Crystal record: Co2WReO8 (P2)

Co2WReO8 was built from Co2WMoO8 (P2; itself made from CoMoO4 by substitution) by replacing Mo by Re.

VASP relaxed the cell in PBE, with PBE PAW potentials (O, Co, W_sv, Re), a 520 eV cutoff, Gaussian smearing of 0.1 eV. That geometry also served for PBEsol (Quantum ESPRESSO). A copy was also relaxed with the machine-learned potential SevenNet-l3i5.

Computing times, on virtual CPUs of a shared server
Method | k-points | One run
PBE (VASP) | 7×5×6 | not given
PBEsol (Quantum ESPRESSO) | 7×5×6 | 4.2 min on 8 CPUs
r2SCAN+rVV10 (VASP) | 7×5×6 | not given
SevenNet-l3i5 | n/a | under 1 s on 1 CPU
One run is the wall time to compute the 12-atom cell from scratch, at fixed geometry with those k-points, plus any analysis of its bands, orbitals and charges, which differs between methods.

The density of states is a broadened average over interpolated bands, and can be 20% or more from the value at the Fermi level itself. PBE often misses the gap of magnetic compounds like this one. The spins were started parallel, and another order may lie lower.

{"space_group": "P2 (No. 3)", "abc_angstrom": [4.632, 5.688, 4.965], "angles": [90, 90.11, 90], "sites": [["O", "2e", 0.2592, 0.3743, 0.1494], ["O", "2e", 0.2597, 0.6261, 0.6544], ["O", "2e", 0.2215, 0.1183, 0.6752], ["O", "2e", 0.2218, 0.8917, 0.1784], ["Co", "1c", 0.5, 0.6411, 0], ["Co", "1d", 0.5, 0.3439, 0.5], ["Re", "1a", 0, 0.1685, 0], ["W", "1b", 0, 0.8257, 0.5]]}

Property | PBE | SevenNet-l3i5 | PBEsol
Formation energy (eV/atom) | −1.475 | n/a | n/a
Spin moment per atom (μB) | 0.42 | n/a | 0.42
Volume per atom (Å³) | 10.90 | 11.39 | n/a
Density of states within 0.4 eV of E_F (states/eV per atom) | 0.50 | n/a | 0.54

It has no band gap in PBE, and the states at the Fermi level are mainly Co d.

At 0 K, SevenNet-l3i5 finds it unstable against strain.